Relaxed structures: SnSi7

One point defect at a time was put into SnSi7: Sn interstitial; H interstitial. The perfect cell has 32 atoms. Its lattice was held, and the atoms relaxed.

A neutral Sn interstitial in SnSi7 (R3m), 32-atom cell, relaxed in PBEsol (VASP):
33
Lattice="-3.9314 6.8094 0 -7.8628 0 0 -3.9314 -2.2698 12.9152" pbc="T T T"
Si -6.055 1.019 0.557
Si -2.065 1.054 0.619
Si -4.029 4.528 0.557
Si -7.99 4.476 0.72
Si -4.055 2.204 1.237
Si -7.979 2.185 1.396
Si -6.001 5.611 1.396
Si -9.938 5.6 1.51
Sn -5.225 0.903 3.444
Sn -11.376 3.867 3.444
Sn -7.992 2.08 4.033
Sn -5.917 5.675 4.033
Si -5.833 3.23 4.932
Si -7.531 -0.329 5.068
Sn -9.097 5.114 5.146
Si -3.471 0.534 5.323
Si -10.18 2.532 5.323
Si -5.913 3.276 7.296
Si -7.922 -0.103 7.38
Si -3.988 -0.067 7.521
Si -9.918 3.281 7.521
Si -7.887 4.416 8.038
Si -9.858 1.014 8.241
Si -5.982 1.049 8.151
Si -11.881 4.45 8.151
Si -7.969 4.463 10.387
Si -5.985 1.068 10.495
Si -11.899 4.443 10.495
Si -9.916 1.048 10.559
Si -9.954 -1.236 11.154
Si -5.99 -1.219 11.182
Si -7.957 2.222 11.154
Si -11.891 2.188 11.276

A neutral H interstitial in SnSi7 (R3m), 32-atom cell, relaxed in PBEsol (VASP):
33
Lattice="-3.9314 6.8094 0 -7.8628 0 0 -3.9314 -2.2698 12.9152" pbc="T T T"
Si -5.877 1.171 0.643
Si -1.94 1.163 0.633
Si -7.821 4.577 0.612
Si -3.918 4.541 0.66
Si -7.849 2.32 1.343
Si -9.804 5.693 1.303
Si -3.905 2.269 1.388
Si -5.865 5.708 1.368
Sn -7.905 2.609 3.913
Sn -5.678 5.689 3.949
Sn -9.784 6.038 3.863
Sn -4.006 2.027 3.971
H -10.79 4.594 4.832
Si -7.845 0.311 5.02
Si -5.809 3.427 5.038
Si -3.782 -0.23 5.13
Si -10.001 3.289 5.147
Si -7.816 0.049 7.356
Si -3.896 0.009 7.446
Si -5.86 3.435 7.378
Si -9.804 3.411 7.47
Si -9.781 1.137 8.147
Si -5.865 1.171 8.124
Si -7.823 4.549 8.149
Si -11.769 4.585 8.11
Si -9.797 1.16 10.493
Si -5.854 1.163 10.48
Si -7.835 4.542 10.5
Si -11.773 4.597 10.467
Si -9.814 -1.106 11.209
Si -5.864 -1.107 11.195
Si -11.76 2.324 11.176
Si -7.824 2.273 11.221
